Computed properties of ZnSiTe3 (R3m)

The starting structure is that of Sb2Te3 (R-3m), with Sb replaced by equal parts of Zn and Si in one ordered arrangement.

How was it computed?
We optimised the atoms and lattice with plane-wave rev-vdW-DF2 in VASP, keeping the symmetry.

Computing times, on virtual CPUs of a shared server
Method | k-points | One run
rev-vdW-DF2 (VASP) | 11×11×11 | 95 s on 4 CPUs
One run is the wall time to compute the 5-atom cell from scratch, at fixed geometry with those k-points, plus any analysis of its bands, orbitals and charges, which differs between methods.

The density of states is a broadened average over interpolated bands, and can be 20% or more from the value at the Fermi level itself.

Where are the atoms?
{"space_group": "R3m (No. 160, hexagonal axes)", "abc_angstrom": [4.012, 4.012, 27.424], "angles": [90, 90, 120], "sites": [["Si", "3a", 0, 0, 0.3971], ["Zn", "3a", 0, 0, 0.599], ["Te", "3a", 0, 0, 0.7852], ["Te", "3a", 0, 0, 0.2168], ["Te", "3a", 0, 0, 0.002]]}

What does the calculation predict?
Formation energy (eV/atom): rev-vdW-DF2 gives −0.023
Volume per atom (Å³): rev-vdW-DF2 gives 25.48
Density of states at E_F (states/eV per atom): rev-vdW-DF2 gives 0.50

It has no band gap in rev-vdW-DF2, and the states at the Fermi level are mainly Te p.